Relaxed structures: PtPdSi2

Films of PtPdSi2 with (010) faces were cut to different thicknesses. Each has the bulk's composition, and bare surfaces. Indices refer to the conventional cell of the ordered crystal (Pmn21). The in-plane lattice was held at the bulk's, and all atoms relaxed.

The (010) surface of PtPdSi2 (Pmn21), 5.5 Å film, relaxed in r2SCAN (VASP):
8
Lattice="6.0141 0 0 0 3.5636 0 0 0 17.7164" pbc="T T F"
Si 2.513 1.782 6.602
Pd 4.798 1.782 7.433
Pt 1.212 0 7.462
Si 3.505 0 8.447
Si 0.498 1.782 9.269
Pd 1.791 0 10.283
Pt 4.219 1.782 10.254
Si 5.521 0 11.114

The (010) surface of PtPdSi2 (Pmn21), 5.5 Å film, relaxed in PBEsol (VASP):
8
Lattice="5.9665 0 0 0 3.5595 0 0 0 17.7164" pbc="T T F"
Si 2.487 1.78 6.624
Pd 4.78 1.78 7.437
Pt 1.175 0 7.48
Si 3.492 0 8.452
Si 0.509 1.78 9.264
Pt 4.158 1.78 10.237
Pd 1.796 0 10.279
Si 5.47 0 11.092

The (010) surface of PtPdSi2 (Pmn21), 11.1 Å film, relaxed in r2SCAN (VASP):
16
Lattice="6.0141 0 0 0 3.5636 0 0 0 23.2612" pbc="T T F"
Si 2.48 1.782 6.594
Pd 4.771 1.782 7.429
Pt 1.198 0 7.498
Si 3.521 0 8.375
Si 0.448 1.782 9.185
Pd 1.886 0 10.237
Pt 4.18 1.782 10.267
Si 5.572 0 11.173
Si 2.565 1.782 12.088
Pt 1.173 0 12.994
Pd 4.893 1.782 13.024
Si 3.456 0 14.076
Si 0.514 1.782 14.887
Pd 1.764 0 15.832
Pt 4.205 1.782 15.763
Si 5.487 0 16.667

The (010) surface of PtPdSi2 (Pmn21), 11.1 Å film, relaxed in PBEsol (VASP):
16
Lattice="5.9665 0 0 0 3.5595 0 0 0 23.2612" pbc="T T F"
Si 2.457 1.78 6.63
Pd 4.755 1.78 7.449
Pt 1.165 0 7.536
Si 3.505 0 8.402
Si 0.462 1.78 9.209
Pd 1.879 0 10.267
Pt 4.13 1.78 10.255
Si 5.513 0 11.179
Si 2.53 1.78 12.082
Pt 1.147 0 13.006
Pd 4.862 1.78 12.994
Si 3.445 0 14.052
Si 0.522 1.78 14.86
Pt 4.149 1.78 15.725
Pd 1.772 0 15.813
Si 5.44 0 16.631

The (010) surface of PtPdSi2 (Pmn21), 16.6 Å film, relaxed in r2SCAN (VASP):
24
Lattice="6.0141 0 0 0 3.5636 0 0 0 28.8061" pbc="T T F"
Si 2.495 1.782 6.549
Pd 4.771 1.782 7.418
Pt 1.207 0 7.456
Si 3.515 0 8.354
Si 0.465 1.782 9.141
Pd 1.889 0 10.231
Pt 4.187 1.782 10.258
Si 5.573 0 11.149
Si 2.524 1.782 12.024
Pt 1.143 0 13.011
Pd 4.847 1.782 13.015
Si 3.467 0 14.009
Si 0.46 1.782 14.797
Pd 1.84 0 15.791
Pt 4.15 1.782 15.795
Si 5.531 0 16.782
Si 2.566 1.782 17.657
Pt 1.18 0 18.548
Pd 4.896 1.782 18.575
Si 3.472 0 19.665
Si 0.508 1.782 20.452
Pt 4.214 1.782 21.35
Pd 1.764 0 21.388
Si 5.503 0 22.257

The (010) surface of PtPdSi2 (Pmn21), 16.6 Å film, relaxed in PBEsol (VASP):
24
Lattice="5.9665 0 0 0 3.5595 0 0 0 28.8061" pbc="T T F"
Si 2.464 1.78 6.617
Pt 1.166 0 7.521
Pd 4.752 1.78 7.463
Si 3.497 0 8.403
Si 0.479 1.78 9.187
Pd 1.883 0 10.281
Pt 4.139 1.78 10.268
Si 5.517 0 11.178
Si 2.493 1.78 12.043
Pt 1.126 0 13.044
Pd 4.825 1.78 13.002
Si 3.457 0 14.007
Si 0.474 1.78 14.799
Pd 1.842 0 15.804
Pt 4.109 1.78 15.762
Si 5.477 0 16.763
Si 2.534 1.78 17.628
Pt 1.155 0 18.538
Pd 4.866 1.78 18.526
Si 3.463 0 19.619
Si 0.514 1.78 20.404
Pd 1.769 0 21.344
Pt 4.149 1.78 21.285
Si 5.448 0 22.189
